Monoclinic K2Pb2S3 from first principles

This crystal was modelled from Na2Pb2S3 (C2/m) by replacing Na by K.

Method
We optimised the atoms and lattice with plane-wave HSE06 in our DFT code, keeping the symmetry. We then ran G0W0@r2SCAN (VASP) on the result. For comparison we relaxed it with r2SCAN (our DFT code).

Computing times, on virtual CPUs of a shared AMD EPYC server
Method | k-points | One run
HSE06 (our DFT code) | 4×4×3 | 30 s on 2 CPUs
r2SCAN (our DFT code) | 7×7×4 | 53 s on 1 CPU
r2SCAN+rVV10 (our DFT code) | 7×7×4 | 33 s on 1 CPU
LC-ωPBE (our DFT code) | 4×4×3 | 74 s on 1 CPU
G0W0@r2SCAN (VASP) | 4×4×2 | not given
evGW@r2SCAN (VASP) | 3×3×2 | not given
One run is the wall time to compute the 7-atom cell from scratch, at fixed geometry with those k-points, plus any analysis of its bands, orbitals and charges, which differs between methods. Semilocal runs correct the energies, forces and stresses of HSE06 (our DFT code) and LC-ωPBE (our DFT code) for a coarse k-mesh, and a single run's time leaves them out.

The G0W0@r2SCAN gap is rough, as its basis and k-mesh aren't fully converged. Spin-orbit coupling is left out of the properties listed below, though the crystal holds Pb. The formation energy's elemental references include the S8 molecule. The HSE06 k-mesh is coarse, which can put its gap about 0.05 eV off.

Structure
data_K2Pb2S3
_symmetry_space_group_name_H-M 'C2/m'
_symmetry_Int_Tables_number 12
_cell_length_a 14.224
_cell_length_b 4.382
_cell_length_c 7.699
_cell_angle_alpha 90
_cell_angle_beta 103.46
_cell_angle_gamma 90
loop_
_atom_site_label
_atom_site_fract_x
_atom_site_fract_y
_atom_site_fract_z
K1 0.1399 0 0.365
S1 0 0 0
S2 0.7558 0 0.2233
Pb1 0.3721 0 0.0865

Properties
Method | Band gap (eV) | Formation energy (eV/atom) | Volume per atom (Å³) | Harmonic-mean electron mass (m_e)
HSE06 | 1.89 | −0.825 | 33.33 | n/a
G0W0@r2SCAN | 2.14 | n/a | n/a | n/a
r2SCAN | 1.46 | −0.940 | 32.98 | 0.692

In HSE06 the gap is indirect. evGW@r2SCAN tends to overestimate gaps. The self-consistent evGW@r2SCAN in the program VASP gives a band gap of 2.37 eV. LC-ωPBE typically makes a semiconductor's gap 4.5 eV too wide. The hybrid LC-ωPBE in our DFT code disagrees on the band gap, giving 6.03 eV. rVV10 in the program VASP disagrees on the band gap, giving 0.92 eV.

Stability
At 0 K, HSE06 finds it unstable, with imaginary vibration at the zone centre (down to 32i cm⁻¹), though PBEsol in our DFT code finds no imaginary vibration at the zone centre.